Relaxed structures: VMo7

In VMo7, one V atom in 4 was replaced by Nb or Hf. All runs used one cell of 32 atoms, in which the atoms and the lattice relaxed.

Nb substituting for V in VMo7 (R-3m), 1 in 4, relaxed in r2SCAN:
{"group": "R3m", "cell": {"a": 8.874, "c": 21.763}, "sites": [["Mo", "3a", 0, 0, 0.1871], ["Mo", "3a", 0, 0, 0.3131], ["Mo", "3a", 0, 0, 0.6871], ["Mo", "3a", 0, 0, 0.8115], ["Mo", "9b", 0.0023, 0.5011, 0.3127], ["Mo", "9b", 0.0023, 0.5011, 0.0627], ["Mo", "9b", 0.0041, 0.502, 0.1872], ["Mo", "9b", 0.167, 0.334, 0.0216], ["Mo", "9b", 0.1674, 0.3349, 0.2707], ["Mo", "9b", 0.1675, 0.335, 0.7707], ["Mo", "9b", 0.1678, 0.3356, 0.8955], ["Mo", "9b", 0.1679, 0.3359, 0.1455], ["Nb", "3a", 0, 0, 0.9379], ["V", "3a", 0, 0, 0.0639], ["V", "3a", 0, 0, 0.4376], ["V", "3a", 0, 0, 0.5621]]}

Nb substituting for V in VMo7 (R-3m), 1 in 4, relaxed in PBEsol:
{"group": "R3m", "cell": {"a": 8.816, "c": 21.612}, "sites": [["Mo", "3a", 0, 0, 0.1884], ["Mo", "3a", 0, 0, 0.3129], ["Mo", "3a", 0, 0, 0.6869], ["Mo", "3a", 0, 0, 0.813], ["Mo", "9b", 0.0005, 0.5002, 0.3118], ["Mo", "9b", 0.0017, 0.5008, 0.0627], ["Mo", "9b", 0.0018, 0.5009, 0.5627], ["Mo", "9b", 0.0021, 0.501, 0.4378], ["Mo", "9b", 0.0026, 0.5013, 0.1878], ["Mo", "9b", 0.1677, 0.3353, 0.0206], ["Mo", "9b", 0.1678, 0.3357, 0.2706], ["Mo", "9b", 0.1687, 0.3375, 0.1461], ["Nb", "3a", 0, 0, 0.0621], ["V", "3a", 0, 0, 0.438], ["V", "3a", 0, 0, 0.5624], ["V", "3a", 0, 0, 0.9362]]}

Hf substituting for V in VMo7 (R-3m), 1 in 4, relaxed in r2SCAN:
{"group": "R3m", "cell": {"a": 8.887, "c": 21.79}, "sites": [["Hf", "3a", 0, 0, 0.9379], ["Mo", "3a", 0, 0, 0.1871], ["Mo", "3a", 0, 0, 0.3134], ["Mo", "3a", 0, 0, 0.6872], ["Mo", "3a", 0, 0, 0.81], ["Mo", "9b", 0.0033, 0.5016, 0.0628], ["Mo", "9b", 0.0042, 0.5021, 0.1872], ["Mo", "9b", 0.006, 0.503, 0.3131], ["Mo", "9b", 0.1672, 0.3344, 0.0216], ["Mo", "9b", 0.1674, 0.3348, 0.2707], ["Mo", "9b", 0.1675, 0.3351, 0.7707], ["Mo", "9b", 0.1684, 0.3369, 0.1454], ["Mo", "9b", 0.1696, 0.3392, 0.895], ["V", "3a", 0, 0, 0.0656], ["V", "3a", 0, 0, 0.4376], ["V", "3a", 0, 0, 0.5616]]}

Hf substituting for V in VMo7 (R-3m), 1 in 4, relaxed in PBEsol:
{"group": "R3m", "cell": {"a": 8.828, "c": 21.64}, "sites": [["Hf", "3a", 0, 0, 0.9379], ["Mo", "3a", 0, 0, 0.1871], ["Mo", "3a", 0, 0, 0.3134], ["Mo", "3a", 0, 0, 0.6871], ["Mo", "3a", 0, 0, 0.8102], ["Mo", "9b", 0.0033, 0.5016, 0.0628], ["Mo", "9b", 0.0044, 0.5022, 0.1872], ["Mo", "9b", 0.0056, 0.5028, 0.3131], ["Mo", "9b", 0.1671, 0.3343, 0.0216], ["Mo", "9b", 0.1675, 0.335, 0.2707], ["Mo", "9b", 0.1676, 0.3352, 0.7707], ["Mo", "9b", 0.1684, 0.3368, 0.1454], ["Mo", "9b", 0.1694, 0.3388, 0.895], ["V", "3a", 0, 0, 0.0654], ["V", "3a", 0, 0, 0.4377], ["V", "3a", 0, 0, 0.5616]]}
